Relaxed structures: HfZrC2

The Zr and Hf atoms of HfZrC2 were arranged in different patterns on the sites that they share. All patterns used one cell of 16 atoms with 8 of these sites, and the atoms and the lattice relaxed.

HfZrC2 (Imma), relaxed in PBEsol (GPAW):
{"group": "Imma", "cell": {"a": 6.564, "b": 9.282, "c": 6.563}, "sites": [["C", "4e", 0, 0.25, 0.0017], ["C", "4e", 0, 0.25, 0.4984], ["C", "8g", 0.25, 0.0008, 0.25], ["Hf", "4b", 0, 0, 0.5], ["Hf", "4c", 0.25, 0.25, 0.25], ["Zr", "4a", 0, 0, 0], ["Zr", "4d", 0.25, 0.25, 0.75]]}

HfZrC2 (Fd-3m), relaxed in PBEsol (GPAW):
{"group": "Fd-3m", "origin": 2, "cell": {"a": 9.282}, "sites": [["C", "32e", 0.0008, 0.0008, 0.2492], ["Hf", "16c", 0, 0, 0], ["Zr", "16d", 0, 0, 0.5]]}
